Computed properties of HfZrTiN3 (P3m1)

The starting structure is that of HfN (Fm-3m), with 1/3 of the Hf replaced by Zr and 1/3 of the Hf replaced by Ti in one ordered arrangement.

Method
PBE: plane-wave DFT (GPAW), gave the structure
PET-MAD-S 1.6: machine-learned potential, relaxed for itself
r2SCAN: meta-GGA DFT (our DFT code), relaxed for itself
PBE+D3(BJ): plane-wave DFT (our DFT code), relaxed for itself

Computing times, on virtual CPUs of a shared Intel Xeon (Granite Rapids) server
Method | k-points | One run
PBE (GPAW) | 13×13×5 | not given
PBE+D3(BJ) (our DFT code) | 13×13×5 | 21 s on 1 CPU
r2SCAN (our DFT code) | 13×13×5 | 46 s on 1 CPU
PET-MAD-S 1.6 | n/a | under 1 s on 1 CPU
One run is the wall time to compute the 6-atom cell from scratch, at fixed geometry with those k-points, plus any analysis of its bands, orbitals and charges, which differs between methods.

The density of states is a broadened average over interpolated bands, and can be 20% or more from the value at the Fermi level itself.

Structure
{"space_group": "P3m1 (No. 156)", "abc_angstrom": [3.17, 3.17, 7.711], "angles": [90, 90, 120], "sites": [["N", "1b", 0.3333, 0.6667, 0.1808], ["N", "1a", 0, 0, 0.4917], ["N", "1c", 0.6667, 0.3333, 0.8285], ["Ti", "1c", 0.6667, 0.3333, 0.3314], ["Zr", "1a", 0, 0, 0.009], ["Hf", "1b", 0.3333, 0.6667, 0.6586]]}

Stability
At 0 K, PET-MAD-S 1.6 finds no imaginary vibration in a supercell of 24 atoms.

Properties
Method | Formation energy (eV/atom) | Volume per atom (Å³) | Bulk modulus (GPa) | Density of states at E_F (states/eV per atom)
PBE | −1.689 | 11.18 | n/a | 0.35
PET-MAD-S 1.6 | −1.942 | 11.14 | 221 | n/a
r2SCAN | −1.899 | 11.08 | n/a | 0.34
PBE+D3(BJ) | −1.828 | 10.92 | n/a | 0.34

It has no band gap in PBE, and the states at the Fermi level are mainly Ti d and Zr d.